Relaxed structures: Cu2InAlO4

In Cu2InAlO4, every Al atom was replaced by Sc or Ga. Each began in the structure of Cu2InAlO4, and the atoms and the lattice relaxed within its symmetry.

Cu2InAlO4 (P2/m), relaxed in r2SCAN (our DFT code):
{"group": "P2/m", "cell": {"a": 5.4, "b": 3.06, "c": 5.976, "beta": 108.04}, "sites": [["Al", "1g", 0.5, 0, 0.5], ["Cu", "1a", 0, 0, 0], ["Cu", "1e", 0.5, 0.5, 0], ["In", "1f", 0, 0.5, 0.5], ["O", "2m", 0.142, 0, 0.3217], ["O", "2n", 0.4192, 0.5, 0.6759]]}

Cu2InAlO4 (P2/m), relaxed in MS0 (VASP):
{"group": "P2/m", "cell": {"a": 5.42, "b": 3.067, "c": 5.997, "beta": 108.25}, "sites": [["Al", "1g", 0.5, 0, 0.5], ["Cu", "1a", 0, 0, 0], ["Cu", "1e", 0.5, 0.5, 0], ["In", "1f", 0, 0.5, 0.5], ["O", "2m", 0.1427, 0, 0.3225], ["O", "2n", 0.4201, 0.5, 0.6753]]}

Cu2InAlO4 (P2/m), relaxed in vdW-DF-C09 (SIESTA):
{"group": "P2/m", "cell": {"a": 5.424, "b": 3.061, "c": 6.007, "beta": 107.57}, "sites": [["Al", "1g", 0.5, 0, 0.5], ["Cu", "1a", 0, 0, 0], ["Cu", "1e", 0.5, 0.5, 0], ["In", "1f", 0, 0.5, 0.5], ["O", "2m", 0.1437, 0, 0.3195], ["O", "2n", 0.4191, 0.5, 0.6765]]}

Cu2InScO4 (P2/m), relaxed in r2SCAN (our DFT code):
{"group": "P2/m", "cell": {"a": 5.665, "b": 3.261, "c": 6.021, "beta": 107.93}, "sites": [["Cu", "1a", 0, 0, 0], ["Cu", "1e", 0.5, 0.5, 0], ["In", "1f", 0, 0.5, 0.5], ["O", "2m", 0.1129, 0, 0.3179], ["O", "2n", 0.401, 0.5, 0.681], ["Sc", "1g", 0.5, 0, 0.5]]}

Cu2InScO4 (P2/m), relaxed in MS0 (VASP):
{"group": "P2/m", "cell": {"a": 5.714, "b": 3.281, "c": 6.037, "beta": 108.15}, "sites": [["Cu", "1a", 0, 0, 0], ["Cu", "1e", 0.5, 0.5, 0], ["In", "1f", 0, 0.5, 0.5], ["O", "2m", 0.1128, 0, 0.3191], ["O", "2n", 0.4003, 0.5, 0.68], ["Sc", "1g", 0.5, 0, 0.5]]}

Cu2InScO4 (P2/m), relaxed in vdW-DF-C09 (SIESTA):
{"group": "P2/m", "cell": {"a": 5.67, "b": 3.259, "c": 6.044, "beta": 107.5}, "sites": [["Cu", "1a", 0, 0, 0], ["Cu", "1e", 0.5, 0.5, 0], ["In", "1f", 0, 0.5, 0.5], ["O", "2m", 0.1174, 0, 0.3174], ["O", "2n", 0.4037, 0.5, 0.6809], ["Sc", "1g", 0.5, 0, 0.5]]}

Cu2InGaO4 (P2/m), relaxed in r2SCAN (our DFT code):
{"group": "P2/m", "cell": {"a": 5.457, "b": 3.131, "c": 6.026, "beta": 107.99}, "sites": [["Cu", "1a", 0, 0, 0], ["Cu", "1e", 0.5, 0.5, 0], ["Ga", "1g", 0.5, 0, 0.5], ["In", "1f", 0, 0.5, 0.5], ["O", "2m", 0.1299, 0, 0.3195], ["O", "2n", 0.4131, 0.5, 0.6792]]}

Cu2InGaO4 (P2/m), relaxed in MS0 (VASP):
{"group": "P2/m", "cell": {"a": 5.478, "b": 3.153, "c": 6.038, "beta": 107.94}, "sites": [["Cu", "1a", 0, 0, 0], ["Cu", "1e", 0.5, 0.5, 0], ["Ga", "1g", 0.5, 0, 0.5], ["In", "1f", 0, 0.5, 0.5], ["O", "2m", 0.1308, 0, 0.3204], ["O", "2n", 0.4123, 0.5, 0.6785]]}

Cu2InGaO4 (P2/m), relaxed in vdW-DF-C09 (SIESTA):
{"group": "P2/m", "cell": {"a": 5.482, "b": 3.143, "c": 6.066, "beta": 107.8}, "sites": [["Cu", "1a", 0, 0, 0], ["Cu", "1e", 0.5, 0.5, 0], ["Ga", "1g", 0.5, 0, 0.5], ["In", "1f", 0, 0.5, 0.5], ["O", "2m", 0.1296, 0, 0.3178], ["O", "2n", 0.4133, 0.5, 0.6801]]}

Cu2InScO4 (P2/m), held on the lattice of Cu2InAlO4, relaxed in r2SCAN (our DFT code):
{"group": "P2/m", "cell": {"a": 5.4, "b": 3.06, "c": 5.976, "beta": 108.04}, "sites": [["Cu", "1a", 0, 0, 0], ["Cu", "1e", 0.5, 0.5, 0], ["In", "1f", 0, 0.5, 0.5], ["O", "2m", 0.1105, 0, 0.3119], ["O", "2n", 0.405, 0.5, 0.6866], ["Sc", "1g", 0.5, 0, 0.5]]}

Cu2InScO4 (P2/m), held on the lattice of Cu2InAlO4, relaxed in MS0 (VASP):
{"group": "P2/m", "cell": {"a": 5.42, "b": 3.067, "c": 5.997, "beta": 108.27}, "sites": [["Cu", "1a", 0, 0, 0], ["Cu", "1e", 0.5, 0.5, 0], ["In", "1f", 0, 0.5, 0.5], ["O", "2m", 0.1098, 0, 0.3126], ["O", "2n", 0.4046, 0.5, 0.686], ["Sc", "1g", 0.5, 0, 0.5]]}

Cu2InScO4 (P2/m), held on the lattice of Cu2InAlO4, relaxed in vdW-DF-C09 (SIESTA):
{"group": "P2/m", "cell": {"a": 5.423, "b": 3.061, "c": 6.009, "beta": 107.61}, "sites": [["Cu", "1a", 0, 0, 0], ["Cu", "1e", 0.5, 0.5, 0], ["In", "1f", 0, 0.5, 0.5], ["O", "2m", 0.1156, 0, 0.3112], ["O", "2n", 0.4068, 0.5, 0.6865], ["Sc", "1g", 0.5, 0, 0.5]]}
